Crystal record: In2AlGaZn2O8 (R3m)

This crystal was derived from InGaZnO4 (R3m) by replacing 50% of the Ga by Al in an ordered pattern. Its cell repeats the parent's along one axis only, so it is a superlattice, whose gap and energy can be far from those of a well-mixed alloy.

Structure relaxed by PBE in the program Quantum ESPRESSO. Relaxed separately: LDA+U (our DFT code; an effective U of 7.5 eV on Zn d (orthogonalised atomic orbitals)) and the machine-learned potential MACE-MPA-0+D3(BJ).

Computing times, on virtual CPUs of a shared Intel Xeon (Granite Rapids) server
Method | k-points | One run
PBE (Quantum ESPRESSO) | 5×5×5 | not given
LDA+U (our DFT code) | 5×5×5 | 34 s on 1 CPU
r2SCAN (our DFT code) | 5×5×5 | 38 s on 1 CPU
HSE06 (our DFT code) | 3×3×3 | 97 s on 1 CPU
MACE-MPA-0+D3(BJ) | n/a | under 1 s on 1 CPU
One run is the wall time to compute the 14-atom cell from scratch, at fixed geometry with those k-points, plus any analysis of its bands, orbitals and charges, which differs between methods.

Band gap (eV): LDA+U gives 1.96
Formation energy (eV/atom): PBE gives −1.815, MACE-MPA-0+D3(BJ) gives −2.043
Volume per atom (Å³): PBE gives 11.84, LDA+U gives 11.11, MACE-MPA-0+D3(BJ) gives 11.71
Bulk modulus (GPa): MACE-MPA-0+D3(BJ) gives 162
Harmonic-mean electron mass (m_e): LDA+U gives 0.250

At 0 K, PBE in our DFT code finds no imaginary vibration at the zone centre.

The crystal is trigonal (R3m). Its primitive cell in extended XYZ format, in Å:
14
Lattice="3.3228 0 0 1.6614 -2.8777 0 -1.6614 0.9592 -17.341" pbc="T T T"
O 0 0 -7.632
O 1.661 -0.959 -16.409
O 1.661 -0.959 -1.242
O 3.323 -1.918 -9.809
O 0 0 -3.13
O 1.661 -0.959 -11.811
O 1.661 -0.959 -5.023
O 3.323 -1.918 -13.809
Zn 0 0 -5.639
Zn 1.661 -0.959 -14.414
Al 1.661 -0.959 -3.129
Ga 3.323 -1.918 -11.802
In 0 0 -0.151
In 1.661 -0.959 -8.719